Relaxed structures: In2S3

In In2S3, one In atom in 12 was replaced by Al, Si or Ga. All runs used one cell of 30 atoms, in which the atoms and the lattice relaxed.

In2S3 (R-3c), relaxed in r2SCAN+D3(BJ)-ATM:
{"group": "R-3c", "cell": {"a": 6.579, "c": 17.661}, "sites": [["In", "12c", 0, 0, 0.1455], ["S", "18e", 0, 0.2997, 0.25]]}

Al substituting for In in In2S3 (R-3c), 1 in 12, relaxed in r2SCAN:
30
Lattice="-6.553 0 0 -3.2765 -5.6751 0 0 0 17.6317" pbc="T T T"
In -3.277 -1.892 0.326
S -7.538 -5.489 1.455
S -4.584 -3.784 1.455
S -7.538 -2.078 1.455
In 0 0 2.59
In -6.553 -3.783 3.316
S -5.239 -5.672 4.433
S -8.846 -3.977 4.433
S -5.574 -1.701 4.433
In -3.277 -1.892 5.547
In 0 0 6.309
S -4.262 -3.578 7.398
S -1.324 -1.902 7.398
S -4.244 -0.195 7.398
In -6.553 -3.783 8.499
In -3.277 -1.892 9.296
S -5.411 -5.49 10.334
S -8.602 -3.919 10.334
S -5.646 -1.941 10.334
Al 0 0 11.484
In -6.553 -3.783 12.064
S -4.218 -4.024 13.123
S -0.959 -1.641 13.123
S -4.652 -0.01 13.123
In -3.277 -1.892 14.218
In 0 0 15.051
S -2.277 -3.575 16.097
S -5.234 -1.916 16.097
S -2.319 -0.184 16.097
In -6.553 -3.783 17.255

Al substituting for In in In2S3 (R-3c), 1 in 12, relaxed in PBEsol:
30
Lattice="-6.5257 0 0 -3.2628 -5.6514 0 0 0 17.5131" pbc="T T T"
In -3.263 -1.884 0.34
S -7.498 -5.452 1.446
S -4.58 -3.767 1.446
S -7.499 -2.083 1.446
In 0 0 2.557
In -6.526 -3.768 3.312
S -5.2 -5.648 4.405
S -8.817 -3.976 4.405
S -5.56 -1.679 4.405
In -3.263 -1.884 5.49
In 0 0 6.287
S -4.237 -3.548 7.349
S -1.335 -1.895 7.349
S -4.217 -0.208 7.349
In -6.526 -3.768 8.431
In -3.263 -1.884 9.246
S -5.391 -5.458 10.26
S -8.557 -3.905 10.26
S -5.629 -1.939 10.26
Al 0 0 11.404
In -6.526 -3.768 11.988
S -4.196 -4.02 13.035
S -0.946 -1.623 13.035
S -4.647 -0.008 13.035
In -3.263 -1.884 14.103
In 0 0 14.97
S -2.275 -3.544 15.987
S -5.195 -1.909 15.987
S -2.319 -0.198 15.987
In -6.526 -3.768 17.123

Al substituting for In in In2S3 (R-3c), 1 in 12, relaxed in r2SCAN+D3(BJ)-ATM:
30
Lattice="-6.5321 0 0 -3.266 -5.6569 0 0 0 17.5579" pbc="T T T"
In -3.266 -1.886 0.324
S -7.515 -5.473 1.449
S -4.568 -3.772 1.449
S -7.514 -2.07 1.449
In 0 0 2.58
In -6.532 -3.771 3.303
S -5.223 -5.654 4.415
S -8.817 -3.964 4.415
S -5.556 -1.696 4.415
In -3.266 -1.886 5.523
In 0 0 6.285
S -4.249 -3.566 7.367
S -1.319 -1.897 7.367
S -4.23 -0.194 7.367
In -6.532 -3.771 8.465
In -3.266 -1.886 9.258
S -5.393 -5.473 10.289
S -8.576 -3.907 10.289
S -5.628 -1.933 10.289
Al 0 0 11.435
In -6.532 -3.771 12.016
S -4.204 -4.01 13.068
S -0.957 -1.636 13.068
S -4.637 -0.011 13.068
In -3.266 -1.886 14.156
In 0 0 14.991
S -2.268 -3.564 16.029
S -5.218 -1.911 16.029
S -2.312 -0.182 16.029
In -6.532 -3.771 17.183

Al substituting for In in In2S3 (R-3c), 1 in 12, relaxed in HSE06:
30
Lattice="-6.5399 0 0 -3.2699 -5.6637 0 0 0 17.5643" pbc="T T T"
In -3.27 -1.888 0.342
S -7.519 -5.47 1.449
S -4.583 -3.776 1.449
S -7.518 -2.081 1.449
In 0 0 2.565
In -6.54 -3.776 3.32
S -5.219 -5.661 4.416
S -8.832 -3.977 4.416
S -5.568 -1.69 4.416
In -3.27 -1.888 5.509
In 0 0 6.303
S -4.249 -3.563 7.37
S -1.329 -1.898 7.37
S -4.231 -0.202 7.37
In -6.54 -3.776 8.45
In -3.27 -1.888 9.276
S -5.403 -5.475 10.293
S -8.58 -3.91 10.293
S -5.636 -1.942 10.293
Al 0 0 11.44
In -6.54 -3.776 12.021
S -4.208 -4.022 13.073
S -0.953 -1.634 13.073
S -4.649 -0.008 13.073
In -3.27 -1.888 14.148
In 0 0 15.009
S -2.278 -3.561 16.036
S -5.215 -1.91 16.036
S -2.317 -0.192 16.036
In -6.54 -3.776 17.173

Si substituting for In in In2S3 (R-3c), 1 in 12, relaxed in r2SCAN:
30
Lattice="-6.5507 0 0 -3.2754 -5.6731 0 0 0 17.7329" pbc="T T T"
In -3.275 -1.891 0.342
S -7.539 -5.486 1.464
S -4.581 -3.786 1.464
S -7.533 -2.074 1.464
In 0 0 2.613
In -6.551 -3.782 3.323
S -5.243 -5.667 4.459
S -8.837 -3.972 4.459
S -5.572 -1.707 4.459
In -3.275 -1.891 5.575
In 0 0 6.32
S -4.247 -3.578 7.446
S -1.328 -1.889 7.446
S -4.251 -0.206 7.446
In -6.551 -3.782 8.49
In -3.275 -1.891 9.339
S -5.323 -5.479 10.392
S -8.635 -3.997 10.392
S -5.695 -1.87 10.392
Si 0 0 11.581
In -6.551 -3.782 12.101
S -4.214 -4.017 13.186
S -0.964 -1.641 13.186
S -4.647 -0.015 13.186
In -3.275 -1.891 14.354
In 0 0 15.134
S -2.28 -3.585 16.205
S -5.24 -1.906 16.205
S -2.306 -0.182 16.205
In -6.551 -3.782 17.367

Si substituting for In in In2S3 (R-3c), 1 in 12, relaxed in PBEsol:
30
Lattice="-6.5212 0 0 -3.2606 -5.6475 0 0 0 17.623" pbc="T T T"
In -3.261 -1.882 0.353
S -7.501 -5.449 1.449
S -4.573 -3.772 1.449
S -7.49 -2.074 1.449
In 0 0 2.592
In -6.521 -3.765 3.315
S -5.204 -5.637 4.436
S -8.801 -3.969 4.436
S -5.558 -1.689 4.436
In -3.261 -1.882 5.524
In 0 0 6.307
S -4.219 -3.546 7.405
S -1.341 -1.881 7.405
S -4.222 -0.221 7.405
In -6.521 -3.765 8.424
In -3.261 -1.882 9.303
S -5.28 -5.451 10.325
S -8.602 -3.997 10.325
S -5.682 -1.847 10.325
Si 0 0 11.541
In -6.521 -3.765 11.994
S -7.912 -5.644 13.109
S -4.198 -4.03 13.109
S -7.454 -1.621 13.109
In -3.261 -1.882 14.223
In 0 0 15.085
S -2.271 -3.543 16.09
S -5.193 -1.909 16.09
S -2.317 -0.195 16.09
In -6.521 -3.765 17.246

Si substituting for In in In2S3 (R-3c), 1 in 12, relaxed in r2SCAN+D3(BJ)-ATM:
30
Lattice="-6.5292 0 0 -3.2646 -5.6545 0 0 0 17.6582" pbc="T T T"
In -3.265 -1.885 0.34
S -7.515 -5.47 1.458
S -4.564 -3.773 1.458
S -7.509 -2.066 1.458
In 0 0 2.604
In -6.529 -3.77 3.308
S -5.227 -5.648 4.442
S -8.807 -3.958 4.442
S -5.554 -1.703 4.442
In -3.265 -1.885 5.551
In 0 0 6.295
S -4.233 -3.567 7.416
S -1.324 -1.883 7.416
S -4.237 -0.205 7.416
In -6.529 -3.77 8.452
In -3.265 -1.885 9.305
S -5.302 -5.463 10.344
S -8.609 -3.986 10.344
S -5.676 -1.861 10.344
Si 0 0 11.532
In -6.529 -3.77 12.049
S -4.202 -4.002 13.13
S -0.962 -1.638 13.13
S -4.629 -0.014 13.13
In -3.265 -1.885 14.293
In 0 0 15.07
S -2.271 -3.575 16.136
S -5.225 -1.9 16.136
S -2.298 -0.18 16.136
In -6.529 -3.77 17.294

Si substituting for In in In2S3 (R-3c), 1 in 12, relaxed in HSE06:
30
Lattice="-6.5353 0 0 -3.2676 -5.6597 0 0 0 17.663" pbc="T T T"
In -3.268 -1.887 0.358
S -7.516 -5.465 1.457
S -4.579 -3.777 1.457
S -7.51 -2.078 1.457
In 0 0 2.586
In -6.535 -3.773 3.328
S -5.221 -5.653 4.442
S -8.821 -3.972 4.442
S -5.564 -1.694 4.442
In -3.268 -1.887 5.535
In 0 0 6.316
S -4.231 -3.561 7.42
S -1.336 -1.884 7.42
S -4.236 -0.215 7.42
In -6.535 -3.773 8.43
In -3.268 -1.887 9.328
S -5.294 -5.469 10.355
S -8.625 -4 10.355
S -5.687 -1.85 10.355
Si 0 0 11.561
In -6.535 -3.773 12.034
S -4.207 -4.025 13.129
S -0.946 -1.631 13.129
S -4.65 -0.004 13.129
In -3.268 -1.887 14.273
In 0 0 15.103
S -2.28 -3.567 16.135
S -5.217 -1.902 16.135
S -2.306 -0.191 16.135
In -6.535 -3.773 17.28

Ga substituting for In in In2S3 (R-3c), 1 in 12, relaxed in r2SCAN:
30
Lattice="-6.5628 0 0 -3.2814 -5.6835 0 0 0 17.6552" pbc="T T T"
In -3.281 -1.895 0.334
S -7.547 -5.496 1.463
S -4.592 -3.788 1.463
S -7.549 -2.083 1.463
In 0 0 2.586
In -6.563 -3.789 3.317
S -5.247 -5.681 4.436
S -8.859 -3.983 4.436
S -5.583 -1.703 4.436
In -3.281 -1.895 5.543
In 0 0 6.301
S -4.266 -3.586 7.4
S -1.324 -1.902 7.4
S -4.254 -0.196 7.4
In -6.563 -3.789 8.495
In -3.281 -1.895 9.282
S -5.458 -5.491 10.341
S -8.589 -3.895 10.341
S -5.641 -1.981 10.341
Ga 0 0 11.429
In -6.563 -3.789 12.121
S -4.227 -4.015 13.163
S -0.972 -1.653 13.163
S -4.645 -0.015 13.163
In -3.281 -1.895 14.265
In 0 0 15.056
S -2.286 -3.588 16.137
S -5.246 -1.91 16.137
S -2.313 -0.185 16.137
In -6.563 -3.789 17.277

Ga substituting for In in In2S3 (R-3c), 1 in 12, relaxed in PBEsol:
30
Lattice="-6.5349 0 0 -3.2674 -5.6594 0 0 0 17.5349" pbc="T T T"
In -3.267 -1.886 0.347
S -7.507 -5.459 1.453
S -4.588 -3.772 1.453
S -7.509 -2.088 1.453
In 0 0 2.553
In -6.535 -3.773 3.313
S -5.208 -5.656 4.407
S -8.829 -3.981 4.407
S -5.568 -1.682 4.407
In -3.267 -1.886 5.488
In 0 0 6.279
S -4.241 -3.556 7.35
S -1.335 -1.894 7.35
S -4.227 -0.209 7.35
In -6.535 -3.773 8.426
In -3.267 -1.886 9.235
S -5.438 -5.457 10.268
S -8.541 -3.881 10.268
S -5.625 -1.981 10.268
Ga 0 0 11.349
In -6.535 -3.773 12.046
S -4.202 -4.013 13.071
S -0.959 -1.633 13.071
S -4.641 -0.014 13.071
In -3.267 -1.886 14.147
In 0 0 14.975
S -2.283 -3.557 16.024
S -5.207 -1.904 16.024
S -2.313 -0.198 16.024
In -6.535 -3.773 17.144

Ga substituting for In in In2S3 (R-3c), 1 in 12, relaxed in r2SCAN+D3(BJ)-ATM:
30
Lattice="-6.5418 0 0 -3.2709 -5.6654 0 0 0 17.5808" pbc="T T T"
In -3.271 -1.888 0.332
S -7.524 -5.48 1.457
S -4.576 -3.776 1.457
S -7.526 -2.075 1.457
In 0 0 2.575
In -6.542 -3.777 3.304
S -5.231 -5.662 4.418
S -8.83 -3.97 4.418
S -5.565 -1.699 4.418
In -3.271 -1.888 5.519
In 0 0 6.277
S -4.253 -3.575 7.369
S -1.319 -1.896 7.369
S -4.24 -0.195 7.369
In -6.542 -3.777 8.46
In -3.271 -1.888 9.246
S -5.439 -5.474 10.297
S -8.563 -3.883 10.297
S -5.623 -1.973 10.297
Ga 0 0 11.382
In -6.542 -3.777 12.071
S -4.214 -4.002 13.106
S -0.969 -1.648 13.106
S -4.63 -0.016 13.106
In -3.271 -1.888 14.203
In 0 0 14.995
S -2.277 -3.577 16.068
S -5.23 -1.905 16.068
S -2.306 -0.184 16.068
In -6.542 -3.777 17.204

Ga substituting for In in In2S3 (R-3c), 1 in 12, relaxed in HSE06:
30
Lattice="-6.5502 0 0 -3.2751 -5.6727 0 0 0 17.5872" pbc="T T T"
In -3.275 -1.891 0.349
S -7.529 -5.479 1.458
S -4.591 -3.781 1.458
S -7.53 -2.086 1.458
In 0 0 2.56
In -6.55 -3.782 3.32
S -5.228 -5.67 4.419
S -8.846 -3.983 4.419
S -5.576 -1.693 4.419
In -3.275 -1.891 5.505
In 0 0 6.293
S -4.254 -3.572 7.371
S -1.329 -1.898 7.371
S -4.242 -0.202 7.371
In -6.55 -3.782 8.446
In -3.275 -1.891 9.261
S -5.452 -5.476 10.301
S -8.567 -3.885 10.301
S -5.632 -1.984 10.301
Ga 0 0 11.375
In -6.55 -3.782 12.086
S -4.217 -4.014 13.112
S -0.966 -1.645 13.112
S -4.643 -0.014 13.112
In -3.275 -1.891 14.194
In 0 0 15.015
S -2.286 -3.574 16.075
S -5.228 -1.906 16.075
S -2.312 -0.193 16.075
In -6.55 -3.782 17.194
